Relaxed structures: ScHfN2

The crystal structure of ScHfN2 was changed from P4/mmm to R-3m or P63/mmc. The composition was held, and the atoms and the lattice relaxed within each structure's symmetry.

ScHfN2 (P4/mmm), relaxed in GAM (VASP):
{"group": "P4/mmm", "cell": {"a": 3.206, "c": 4.526}, "sites": [["Hf", "1d", 0.5, 0.5, 0.5], ["N", "1b", 0, 0, 0.5], ["N", "1c", 0.5, 0.5, 0], ["Sc", "1a", 0, 0, 0]]}

ScHfN2 (R-3m), relaxed in GAM (VASP):
{"group": "R-3m", "cell": {"a": 3.207, "c": 15.743}, "sites": [["Hf", "3b", 0, 0, 0.5], ["N", "6c", 0, 0, 0.2482], ["Sc", "3a", 0, 0, 0]]}

ScHfN2 (P63/mmc), relaxed in GAM (VASP):
{"group": "P6_3/mmc", "cell": {"a": 3.195, "c": 10.686}, "sites": [["Hf", "2a", 0, 0, 0], ["N", "4f", "1/3", "2/3", 0.6171], ["Sc", "2c", "1/3", "2/3", 0.25]]}
